Crystal record: HfRuCoP2 (I-4m2)

HfRuCoP2 was modelled from ScRuCoP2 (I-4m2) by replacing Sc by Hf.

How was it computed?
The geometry is from r2SCAN (our DFT code, 500 eV cutoff) under symmetry constraints. Values from PBEsol (our DFT code) follow a separate relaxation.

Computing times, on virtual CPUs of a shared AMD EPYC server
Method | k-points | One run
r2SCAN (our DFT code) | 10×10×10 | 40 s on 1 CPU
PBEsol (our DFT code) | 10×10×10 | 31 s on 1 CPU
MS1 (VASP) | 10×10×10 | not given
r2SCAN+rVV10 (VASP) | 10×10×10 | not given
HSE06 (our DFT code) | 8×8×8 | 51 s on 4 CPUs
HISS+SOC (our DFT code) | 8×8×8 | 2.2 min on 12 CPUs
PBEsol+DMFT (w2dynamics) | 14×14×14 | not given
One run is the wall time to compute the 5-atom cell from scratch, at fixed geometry with those k-points, plus any analysis of its bands, orbitals and charges, which differs between methods. DMFT's k-points and times are for primitive cells, which can have fewer atoms, and one run covers its bands and all the iterations of its loop.

The properties listed below are for a state with no moment on Co. The formation energy's elemental references include orthorhombic P. The plasma energy is the unscreened one, from the bands' slopes on the Fermi surface, which was sampled on a fine grid of its own, and not on the k-mesh. It is not the plasmon's energy, which is shifted by transitions between bands. Among metals that have been measured, Drude fits to optical data mostly come within 10% of such values for simple and noble metals. They are up to about 40% lower for transition metals and their compounds, and lower still for strongly correlated ones. The mean over directions is a root mean square. Spin-orbit coupling can matter with Hf: in tests on metals with 5d elements, it lowered the plasma energy by 5% typically and 17% at most. The resistivity is only the part that phonons cause in a perfect, ordered crystal, by the Boltzmann equation with harmonic phonons and no thermal expansion. In tests, half of 74 compounds measured 1.1 to 2 times r2SCAN's value, or 1.2 to 2.1 times PBEsol's, in part from their defects. A quarter measured more, carbides often several times as much, and a few about a third less than was computed. Spin-orbit coupling is left out, and can matter with Hf: in tests with Ta, W, Re, Ir and Pt, leaving it out put the resistivity 4 to 36% low. The mean over directions is the inverse of the mean conductivity, and is near a polycrystal's value.

What does the calculation predict?
Formation energy (eV/atom): r2SCAN gives −0.789, PBEsol gives −0.875
Volume per atom (Å³): r2SCAN gives 13.41, PBEsol gives 13.26
Resistivity from phonons at 300 K (mean over directions), in μΩ cm: r2SCAN gives 39.4, PBEsol gives 31.7
Drude plasma energy (mean over directions), in eV: r2SCAN gives 4.67, PBEsol gives 4.67

It has no band gap in r2SCAN. It has none in HSE06 or HISS+SOC either. Dynamical mean-field theory (PBEsol+DMFT in w2dynamics; U = 7.3 eV and J = 0.88 eV on Co d; U = 4.7 eV and J = 0.62 eV on Ru d; a static U of 2 eV on P p) describes the paramagnet at 600 K. Such results depend on U and J, and some true Mott insulators stay metals. The paramagnet is a Fermi liquid. It has a mass enhancement of 1.2 and no large unscreened d moment.

What is known of its stability?
At 0 K, r2SCAN finds no imaginary vibration in a supercell of 320 atoms.

Where are the atoms?
The crystal is tetragonal, I-4m2 (No. 119), with a = 3.759 Å, c = 9.489 Å. Its sites are P 4e (0, 0, 0.384); Hf 2a (0, 0, 0); Co 2c (0, 1/2, 1/4); Ru 2d (1/2, 0, 1/4).